Hexagonal NbCoGa from first principles

NbCoGa was built from ZrCoSn (P-62m) by replacing Zr by Nb, then replacing Sn by Ga.

The geometry is from PBEsol (VASP, 450 eV cutoff) under symmetry constraints. Single-point runs followed with r2SCAN (GPAW). Values from the machine-learned potential SevenNet-0 follow a separate relaxation.

Computing times, on virtual CPUs of a shared AMD EPYC server
Method | k-points | One run
PBEsol (VASP) | 5×5×8 | not given
r2SCAN (GPAW) | 5×5×8 | 2.5 min on 6 CPUs
OFR2 (VASP) | 5×5×8 | not given
SevenNet-0 | n/a | under 1 s on 1 CPU
One run is the wall time to compute the 9-atom cell from scratch, at fixed geometry with those k-points, plus any analysis of its bands, orbitals and charges, which differs between methods.

A machine-learned potential finds that this structure, once disturbed, distorts and gains at least 18 meV per atom. The properties listed below are for a state with no moment on Co. The density of states is a broadened average over interpolated bands, and can be 20% or more from the value at the Fermi level itself.

Formation energy (eV/atom): PBEsol gives −0.373, SevenNet-0 gives −0.341
Volume per atom (Å³): PBEsol gives 13.77, SevenNet-0 gives 14.20
Bulk modulus (GPa): SevenNet-0 gives 172
Density of states at E_F (states/eV per atom): PBEsol gives 0.61, r2SCAN gives 0.52

It has no band gap in PBEsol, and the states at the Fermi level are mainly Co d and Nb d.

A sample of this composition has been made, with a cell that fits P63/mmc (Heletta et al., 2019).

At 0 K, SevenNet-0 finds it unstable, with imaginary vibration in a supercell of 18 atoms (down to 120i cm⁻¹).

The crystal is hexagonal (P-62m). Its primitive cell in extended XYZ format, in Å:
9
Lattice="6.6407 0 0 -3.3204 5.7511 0 0 0 3.2451" pbc="T T T"
Co 0 0 0
Co 3.32 1.917 1.623
Co 0 3.834 1.623
Nb -2.008 3.477 0
Nb 4.015 0 0
Nb 1.313 2.274 0
Ga -0.885 1.533 1.623
Ga 1.77 0 1.623
Ga 2.436 4.219 1.623